Relaxed structures: MgZnO2

In MgZnO2, one O atom in 18 (site 3 of 6) was replaced by H or Cl. All runs used one cell of 36 atoms, in which the atoms and the lattice relaxed.

H substituting for O (site 3 of 6) in MgZnO2 (Cm), 1 in 18, relaxed in PBEsol (VASP):
36
Lattice="1.9113 0 -7.4214 -5.9173 -4.9029 -0.0272 -5.9173 4.9029 -0.0272" pbc="T T T"
Mg -6.713 0.014 -7.053
Mg -0.819 -1.634 -7.014
Mg -0.795 1.62 -7.026
Mg -3.558 -3.26 -6.598
Mg -3.558 -0.008 -6.598
Mg -3.503 3.269 -6.53
O -2.57 -1.634 -6.099
O -8.48 0.012 -6.139
O -2.563 1.622 -6.112
O -5.307 -3.267 -5.676
O -5.307 -0.002 -5.676
O -5.273 3.269 -5.71
Mg -5.412 -1.634 -4.562
Mg 0.529 -0.001 -4.556
Mg -5.388 1.635 -4.583
Zn -8.113 0.032 -4.172
Zn -2.256 -1.634 -4.138
Zn -2.196 1.602 -4.145
O -7.172 -1.634 -3.627
O -1.204 -0.031 -3.607
O -7.122 1.665 -3.634
O -3.996 -1.634 -3.187
O -9.894 0.013 -3.23
O -3.977 1.622 -3.203
Zn -3.859 3.269 -2.202
Zn -4.082 -3.259 -2.065
Zn -4.082 -0.01 -2.065
Zn -6.797 -1.634 -1.683
Zn -0.924 -0.005 -1.676
Zn -6.841 1.639 -1.703
H -6.028 3.269 -1.211
O -5.853 -3.307 -1.119
O -5.853 0.038 -1.119
O -8.595 -1.634 -0.709
O -2.637 -0.015 -0.699
O -8.554 1.649 -0.726

Cl substituting for O (site 3 of 6) in MgZnO2 (Cm), 1 in 18, relaxed in PBEsol (VASP):
36
Lattice="1.9508 0 -7.4933 -5.9883 -4.954 -0.0143 -5.9883 4.954 -0.0143" pbc="T T T"
Mg -0.812 -1.651 -7.072
Mg -6.796 -0.012 -7.074
Mg -0.808 1.664 -7.06
Mg -3.579 -3.294 -6.646
Mg -3.579 -0.009 -6.646
Mg -3.535 3.303 -6.337
O -8.562 0.019 -6.159
O -2.586 -1.651 -6.148
O -2.574 1.632 -6.145
O -5.348 -3.303 -5.716
O -5.348 0.001 -5.716
O -5.368 3.303 -5.68
Mg -5.444 -1.651 -4.6
Mg 0.53 0.016 -4.572
Mg -5.458 1.635 -4.586
Zn -2.274 -1.651 -4.175
Zn -8.191 0.029 -4.219
Zn -2.203 1.622 -4.205
O -7.23 -1.651 -3.66
O -1.237 -0.012 -3.677
O -7.225 1.663 -3.691
O -9.964 0.027 -3.272
O -3.975 1.624 -3.258
O -4.023 -1.651 -3.21
Zn -3.699 3.303 -2.294
Zn -4.147 -3.3 -2.099
Zn -4.147 -0.003 -2.099
Zn -1.152 0.323 -1.772
Zn -7.14 1.329 -1.786
Zn -6.837 -1.651 -1.691
Cl -5.897 3.303 -1.206
O -5.896 -3.291 -1.114
O -5.896 -0.011 -1.114
O -8.605 -1.651 -0.693
O -2.736 0.02 -0.674
O -8.725 1.632 -0.688
